Relaxed structures: WMo7N8

One point defect at a time was put into WMo7N8: Mo vacancy (site 5 of 5); O interstitial. The perfect cell has 32 atoms. Its lattice was held, and the atoms relaxed.

WMo7N8 (Cm), relaxed in r2SCAN (VASP):
{"group": "Cm", "cell": {"a": 10.043, "b": 5.729, "c": 5.634, "beta": 90.06}, "sites": [["Mo", "2a", 0.0127, 0.5, 0.5076], ["Mo", "2a", 0.0138, 0, 0.5075], ["Mo", "2a", 0.4862, 0.5, 0.0081], ["Mo", "4b", 0.2368, 0.2636, 0.5104], ["Mo", "4b", 0.2631, 0.2367, 0.0104], ["N", "2a", 0.1644, 0.5, 0.7837], ["N", "2a", 0.1661, 0, 0.767], ["N", "2a", 0.3338, 0.5, 0.2676], ["N", "2a", 0.3351, 0, 0.2824], ["N", "4b", 0.0837, 0.2522, 0.242], ["N", "4b", 0.417, 0.2484, 0.7444], ["W", "2a", 0.4868, 0, 0.0077]]}

WMo7N8 (Cm), relaxed in PBEsol (Quantum ESPRESSO):
{"group": "Cm", "cell": {"a": 9.833, "b": 5.672, "c": 5.635, "beta": 90.03}, "sites": [["Mo", "2a", 0.003, 0, 0.5129], ["Mo", "2a", 0.01, 0.5, 0.5082], ["Mo", "2a", 0.4958, 0.5, 0.0131], ["Mo", "4b", 0.2437, 0.2633, 0.5077], ["Mo", "4b", 0.2561, 0.2367, 0.0076], ["N", "2a", 0.1661, 0.5, 0.7773], ["N", "2a", 0.1662, 0, 0.7567], ["N", "2a", 0.3328, 0.5, 0.2572], ["N", "2a", 0.3343, 0, 0.2769], ["N", "4b", 0.0831, 0.2512, 0.2507], ["N", "4b", 0.4175, 0.2488, 0.7516], ["W", "2a", 0.491, 0, 0.0084]]}

A neutral Mo vacancy (site 5 of 5) in WMo7N8 (Cm), 32-atom cell, relaxed in r2SCAN (VASP):
31
Lattice="0 -5.7292 0 -5.0215 2.8646 -0.0025 -0.0058 0 -11.268" pbc="T T T"
Mo -2.646 -1.324 -11.22
W -4.889 0 -11.238
Mo -2.646 1.324 -11.22
N -0.841 -4.26 -9.914
N -0.841 -1.469 -9.914
N -3.3 -2.865 -9.783
N -3.368 0 -9.693
Mo -0.151 0 -8.53
Mo -2.366 -4.224 -8.422
Mo -0.157 -2.865 -8.433
Mo -2.366 -1.505 -8.422
N -4.184 -1.428 -7.086
N -4.184 1.428 -7.086
N -1.649 0 -6.961
N -1.659 -2.865 -6.863
Mo -4.881 -2.865 -5.59
Mo -2.635 -1.35 -5.587
W -4.873 0 -5.605
Mo -2.635 1.35 -5.587
N -0.826 -4.294 -4.242
N -0.826 -1.435 -4.242
N -3.355 -2.865 -4.129
N -3.365 0 -4.053
Mo -0.132 -2.865 -2.768
Mo -2.404 -4.223 -2.748
Mo -2.404 -1.506 -2.748
Mo -0.152 0 -2.641
N -4.183 -1.422 -1.395
N -4.183 1.422 -1.395
N -1.695 0 -1.306
N -1.663 -2.865 -1.206

A neutral Mo vacancy (site 5 of 5) in WMo7N8 (Cm), 32-atom cell, relaxed in PBEsol (Quantum ESPRESSO):
31
Lattice="0 -5.6718 0 -4.9166 2.8359 -0.0011 -0.0025 0 -11.269" pbc="T T T"
Mo -2.527 -1.34 -11.226
W -4.829 0 -11.225
Mo -2.527 1.34 -11.226
N -0.824 -4.223 -9.876
N -0.824 -1.449 -9.876
N -3.241 -2.836 -9.818
N -3.287 0 -9.736
Mo -0.057 0 -8.502
Mo -2.383 -4.194 -8.432
Mo -0.098 -2.836 -8.426
Mo -2.383 -1.478 -8.432
N -4.103 -1.417 -7.043
N -1.627 0 -6.998
N -4.103 1.417 -7.043
N -1.633 -2.836 -6.9
Mo -4.868 -2.836 -5.563
Mo -2.521 -1.347 -5.601
W -4.829 0 -5.597
Mo -2.521 1.347 -5.601
N -0.817 -4.249 -4.208
N -3.281 -2.836 -4.169
N -0.817 -1.422 -4.208
N -3.29 0 -4.087
Mo -2.411 -4.203 -2.761
Mo -0.08 -2.836 -2.762
Mo -2.411 -1.469 -2.761
Mo -0.047 0 -2.63
N -4.105 -1.413 -1.359
N -4.105 1.413 -1.359
N -1.638 -2.836 -1.261
N -1.645 0 -1.334

A neutral O interstitial in WMo7N8 (Cm), 32-atom cell, relaxed in r2SCAN (VASP):
33
Lattice="0 -5.7292 0 -5.0215 2.8646 -0.0025 -0.0058 0 -11.268" pbc="T T T"
W -4.923 -0.046 -11.263
Mo -4.897 -2.91 -11.154
Mo -2.692 -1.592 -11.151
Mo -2.692 1.5 -11.151
N -0.868 -4.293 -9.891
N -0.868 -1.527 -9.891
N -3.43 -2.91 -9.684
N -3.393 -0.046 -9.719
Mo -2.411 -4.257 -8.407
Mo -0.147 -2.91 -8.433
Mo -2.411 -1.563 -8.407
Mo -0.155 -0.046 -8.419
N -4.21 -1.5 -7.066
N -1.748 -0.046 -7.076
N -4.21 1.408 -7.066
N -1.638 -2.91 -6.889
Mo -0.144 -0.046 -5.66
Mo -2.552 -1.349 -5.65
W -4.875 -0.046 -5.648
Mo -2.552 1.257 -5.65
N -3.372 -2.91 -4.385
N -0.848 -4.306 -4.276
N -0.848 -1.514 -4.276
N -3.397 -0.046 -4.132
Mo -2.578 -4.153 -2.926
Mo -4.818 -2.91 -2.932
Mo -2.578 -1.667 -2.926
Mo -0.159 -2.91 -2.814
O -1.665 -0.046 -2.124
N -4.211 -1.487 -1.452
N -4.211 1.395 -1.452
N -1.701 -2.91 -1.323
N -1.698 -0.046 -0.704

A neutral O interstitial in WMo7N8 (Cm), 32-atom cell, relaxed in PBEsol (Quantum ESPRESSO):
33
Lattice="0 -5.6718 0 -4.9166 2.8359 -0.0011 -0.0025 0 -11.269" pbc="T T T"
W -4.9 -0.045 -11.26
Mo -2.591 -4.174 -11.149
Mo -4.792 -2.881 -11.149
Mo -2.591 -1.589 -11.149
N -0.838 -4.273 -9.864
N -0.838 -1.49 -9.864
N -3.327 -0.045 -9.778
N -3.321 -2.881 -9.686
Mo -0.103 -2.881 -8.432
Mo -2.403 -1.474 -8.412
Mo -0.113 -0.045 -8.413
Mo -2.403 1.383 -8.412
N -4.126 -1.466 -7.062
N -4.126 1.375 -7.062
N -1.641 -2.881 -6.958
N -1.683 -0.045 -7.042
Mo -2.488 -1.379 -5.66
Mo -0.09 -0.045 -5.661
Mo -2.488 1.288 -5.66
W -4.847 -0.045 -5.638
N -3.297 -2.881 -4.361
N -0.825 -4.272 -4.256
N -0.825 -1.49 -4.256
N -3.315 -0.045 -4.177
Mo -2.545 -4.13 -2.93
Mo -4.744 -2.881 -2.928
Mo -2.545 -1.633 -2.93
Mo -0.076 -2.881 -2.805
O -1.653 -0.045 -2.11
N -1.673 -2.881 -1.368
N -4.119 -1.471 -1.424
N -4.119 1.38 -1.424
N -1.665 -0.045 -0.712
